Relaxed structures: Cu2ZrP2

Biaxial strain was applied to Cu2ZrP2 in the (0001) plane. Positive strain is tensile. Indices refer to the conventional cell of the ordered crystal (P-3m1). The atoms and the rest of the lattice relaxed, so that the only stress is the imposed one.

Cu2ZrP2 (P-3m1), -0.8% biaxial strain in the (0001) plane, relaxed in PBEsol (GPAW):
{"group": "P-3m1", "cell": {"a": 3.751, "c": 6.133}, "sites": [["Cu", "2d", "1/3", "2/3", 0.6389], ["P", "2d", "1/3", "2/3", 0.2512], ["Zr", "1a", 0, 0, 0]]}

Cu2ZrP2 (P-3m1), +0.8% biaxial strain in the (0001) plane, relaxed in PBEsol (GPAW):
{"group": "P-3m1", "cell": {"a": 3.811, "c": 6.059}, "sites": [["Cu", "2d", "1/3", "2/3", 0.6439], ["P", "2d", "1/3", "2/3", 0.2517], ["Zr", "1a", 0, 0, 0]]}

Cu2ZrP2 (P-3m1), +1.6% biaxial strain in the (0001) plane, relaxed in PBEsol (GPAW):
{"group": "P-3m1", "cell": {"a": 3.842, "c": 6.023}, "sites": [["Cu", "2d", "1/3", "2/3", 0.6464], ["P", "2d", "1/3", "2/3", 0.2519], ["Zr", "1a", 0, 0, 0]]}

Cu2ZrP2 (P-3m1), +1.6% biaxial strain in the (0001) plane, other dimensions held, relaxed in PBEsol (GPAW):
{"group": "P-3m1", "cell": {"a": 3.842, "c": 6.096}, "sites": [["Cu", "2d", "1/3", "2/3", 0.6446], ["P", "2d", "1/3", "2/3", 0.2516], ["Zr", "1a", 0, 0, 0]]}
